Relaxed structures: InAl2P2Sb

Films of InAl2P2Sb with (100) faces were cut to different thicknesses. Each has the bulk's composition, and bare surfaces. Indices refer to the conventional cell of the ordered crystal (I-4m2). The in-plane lattice was held at the bulk's, and all atoms relaxed.

InAl2P2Sb (I-4m2), relaxed in HSE06 (VASP):
{"group": "I-4m2", "cell": {"a": 4.123, "c": 17.576}, "sites": [["Al", "4e", 0, 0, 0.1581], ["In", "2b", 0, 0, 0.5], ["P", "4f", 0, 0.5, 0.5861], ["Sb", "2c", 0, 0.5, 0.25]]}

InAl2P2Sb (I-4m2), relaxed in mBEEF (VASP):
{"group": "I-4m2", "cell": {"a": 4.126, "c": 17.56}, "sites": [["Al", "4e", 0, 0, 0.1583], ["In", "2b", 0, 0, 0.5], ["P", "4f", 0, 0.5, 0.5863], ["Sb", "2c", 0, 0.5, 0.25]]}

The (100) surface of InAl2P2Sb (I-4m2), 4.1 Å film, relaxed in HSE06 (VASP):
12
Lattice="4.1235 0 0 0 17.576 0 0 0 15.0609" pbc="T T F"
Sb 0 5.115 5.151
Al 0 2.812 6.372
P 0 15.688 6.448
Al 2.062 5.756 6.632
In 2.062 17.045 6.804
P 2.062 1.918 7.066
P 0 10.706 7.995
In 0 8.257 8.257
Al 0 14.544 8.429
P 2.062 6.9 8.613
Al 2.062 11.6 8.689
Sb 2.062 13.903 9.91

The (100) surface of InAl2P2Sb (I-4m2), 4.1 Å film, relaxed in PBEsol (VASP):
12
Lattice="4.1218 0 0 0 17.5202 0 0 0 15.0609" pbc="T T F"
Sb 0 5.08 5.341
P 0 15.693 6.277
Al 0 2.789 6.598
Al 2.061 5.713 6.837
In 2.061 17.008 6.807
P 2.061 1.898 7.336
P 0 10.658 7.725
Al 0 14.473 8.224
In 0 8.247 8.254
Al 2.061 11.549 8.463
P 2.061 6.933 8.784
Sb 2.061 13.84 9.72

The (100) surface of InAl2P2Sb (I-4m2), 4.1 Å film, relaxed in r2SCAN (VASP):
12
Lattice="4.1296 0 0 0 17.5809 0 0 0 15.0609" pbc="T T F"
Sb 0 5.142 5.137
Al 0 2.817 6.323
P 0 15.674 6.446
Al 2.065 5.767 6.622
In 2.065 17.035 6.781
P 2.065 1.912 6.975
P 0 10.702 8.085
In 0 8.245 8.28
Al 0 14.558 8.439
P 2.065 6.884 8.615
Al 2.065 11.607 8.738
Sb 2.065 13.933 9.924

The (100) surface of InAl2P2Sb (I-4m2), 6.2 Å film, relaxed in HSE06 (VASP):
18
Lattice="4.1235 0 0 0 17.576 0 0 0 17.1218" pbc="T T F"
Sb 0 4.366 6.135
P 0 10.257 6.316
P 0 16.102 6.408
Al 2.062 11.337 6.831
Al 2.062 5.718 6.944
In 2.062 17.438 6.882
P 2.062 1.799 8.561
Al 0 3.118 8.561
P 2.062 7.422 8.561
In 0 8.967 8.561
Sb 2.062 13.363 8.561
Al 0 15.047 8.561
Al 2.062 5.718 10.178
In 2.062 17.438 10.24
Al 2.062 11.337 10.291
P 0 16.102 10.714
P 0 10.257 10.805
Sb 0 4.366 10.987

The (100) surface of InAl2P2Sb (I-4m2), 6.2 Å film, relaxed in PBEsol (VASP):
18
Lattice="4.1218 0 0 0 17.5202 0 0 0 17.1218" pbc="T T F"
Sb 0 4.341 6.122
P 0 10.207 6.303
P 0 16.044 6.392
Al 2.061 11.288 6.849
In 2.061 17.379 6.899
Al 2.061 5.691 6.961
P 2.061 1.808 8.561
Al 0 3.128 8.561
P 2.061 7.419 8.561
In 0 8.96 8.561
Sb 2.061 13.336 8.561
Al 0 15.029 8.561
Al 2.061 5.691 10.161
In 2.061 17.379 10.223
Al 2.061 11.288 10.273
P 0 16.044 10.73
P 0 10.207 10.819
Sb 0 4.341 11

The (100) surface of InAl2P2Sb (I-4m2), 6.2 Å film, relaxed in r2SCAN (VASP):
18
Lattice="4.1296 0 0 0 17.5809 0 0 0 17.1218" pbc="T T F"
Sb 0 4.372 6.129
P 0 10.261 6.313
P 0 16.101 6.41
Al 2.065 11.335 6.821
Al 2.065 5.726 6.936
In 2.065 17.442 6.881
P 2.065 1.807 8.561
Al 0 3.119 8.561
P 2.065 7.423 8.561
In 0 8.97 8.561
Sb 2.065 13.361 8.561
Al 0 15.048 8.561
Al 2.065 5.726 10.186
In 2.065 17.442 10.241
Al 2.065 11.335 10.301
P 0 16.101 10.712
P 0 10.261 10.809
Sb 0 4.372 10.992

The (100) surface of InAl2P2Sb (I-4m2), 6.2 Å film, relaxed in mBEEF (VASP):
18
Lattice="4.1263 0 0 0 17.5601 0 0 0 17.1218" pbc="T T F"
Sb 0 4.378 6.152
P 0 10.261 6.316
P 0 16.07 6.422
Al 2.063 11.328 6.818
Al 2.063 5.729 6.946
In 2.063 17.408 6.891
P 2.063 1.797 8.561
Al 0 3.102 8.561
P 2.063 7.424 8.561
In 0 8.971 8.561
Sb 2.063 13.338 8.561
Al 0 15.009 8.561
Al 2.063 5.729 10.176
In 2.063 17.408 10.231
Al 2.063 11.328 10.304
P 0 16.07 10.7
P 0 10.261 10.806
Sb 0 4.378 10.97

The (100) surface of InAl2P2Sb (I-4m2), 8.2 Å film, relaxed in HSE06 (VASP):
24
Lattice="4.1235 0 0 0 17.576 0 0 0 19.1827" pbc="T T F"
Sb 0 4.503 6.21
P 0 10.103 6.324
P 0 16.135 6.267
Al 2.062 11.182 6.838
In 2.062 17.387 6.934
Al 2.062 5.702 7.257
Al 0 14.908 8.273
Al 0 3.025 8.445
Sb 2.062 13.263 8.443
P 2.062 1.737 8.555
In 0 8.903 8.577
P 2.062 7.395 8.861
P 0 16.183 10.321
In 2.062 0.115 10.606
P 0 10.525 10.628
Sb 0 4.475 10.739
Al 2.062 11.813 10.738
Al 2.062 6.12 10.91
Al 0 14.49 11.926
In 0 8.599 12.248
Al 0 2.394 12.345
P 2.062 1.315 12.859
P 2.062 7.347 12.916
Sb 2.062 13.291 12.972

The (100) surface of InAl2P2Sb (I-4m2), 8.2 Å film, relaxed in PBEsol (VASP):
24
Lattice="4.1218 0 0 0 17.5202 0 0 0 19.1827" pbc="T T F"
Sb 0 4.495 6.198
P 0 16.093 6.24
P 0 10.032 6.325
Al 2.061 11.114 6.865
In 2.061 17.33 6.952
Al 2.061 5.671 7.292
Al 0 14.875 8.255
Al 0 3.033 8.44
Sb 2.061 13.225 8.44
P 2.061 1.75 8.554
In 0 8.881 8.598
P 2.061 7.382 8.885
P 0 16.142 10.298
In 2.061 0.121 10.584
P 0 10.51 10.629
Sb 0 4.465 10.743
Al 2.061 11.793 10.742
Al 2.061 6.115 10.927
Al 0 14.431 11.89
In 0 8.57 12.23
Al 0 2.354 12.318
P 2.061 1.272 12.857
P 2.061 7.332 12.943
Sb 2.061 13.255 12.985

The (100) surface of InAl2P2Sb (I-4m2), 8.2 Å film, relaxed in r2SCAN (VASP):
24
Lattice="4.1296 0 0 0 17.5809 0 0 0 19.1827" pbc="T T F"
Sb 0 4.51 6.209
P 0 10.089 6.327
P 0 16.145 6.264
Al 2.065 11.167 6.822
In 2.065 17.399 6.928
Al 2.065 5.719 7.24
Al 0 14.911 8.265
Sb 2.065 13.261 8.418
Al 0 3.033 8.453
P 2.065 1.749 8.551
In 0 8.902 8.589
P 2.065 7.39 8.866
P 0 16.18 10.317
In 2.065 0.112 10.593
P 0 10.54 10.632
Al 2.065 11.824 10.729
Sb 0 4.47 10.764
Al 2.065 6.121 10.918
Al 0 14.51 11.943
In 0 8.609 12.255
Al 0 2.377 12.36
P 2.065 1.299 12.856
P 2.065 7.354 12.919
Sb 2.065 13.3 12.974

The (100) surface of InAl2P2Sb (I-4m2), 8.2 Å film, relaxed in mBEEF (VASP):
24
Lattice="4.1263 0 0 0 17.5601 0 0 0 19.1827" pbc="T T F"
Sb 0 4.544 6.201
P 0 16.066 6.276
P 0 10.105 6.363
Al 2.063 11.175 6.85
In 2.063 17.337 6.898
Al 2.063 5.75 7.22
Al 0 14.872 8.297
Al 0 3.02 8.406
P 2.063 1.734 8.494
Sb 2.063 13.235 8.473
In 0 8.909 8.621
P 2.063 7.393 8.862
P 0 16.173 10.32
In 2.063 0.129 10.561
Sb 0 4.455 10.709
P 0 10.514 10.688
Al 2.063 11.8 10.777
Al 2.063 6.092 10.886
Al 0 14.53 11.963
Al 0 2.394 12.333
In 0 8.557 12.284
P 2.063 1.324 12.819
P 2.063 7.286 12.907
Sb 2.063 13.324 12.981
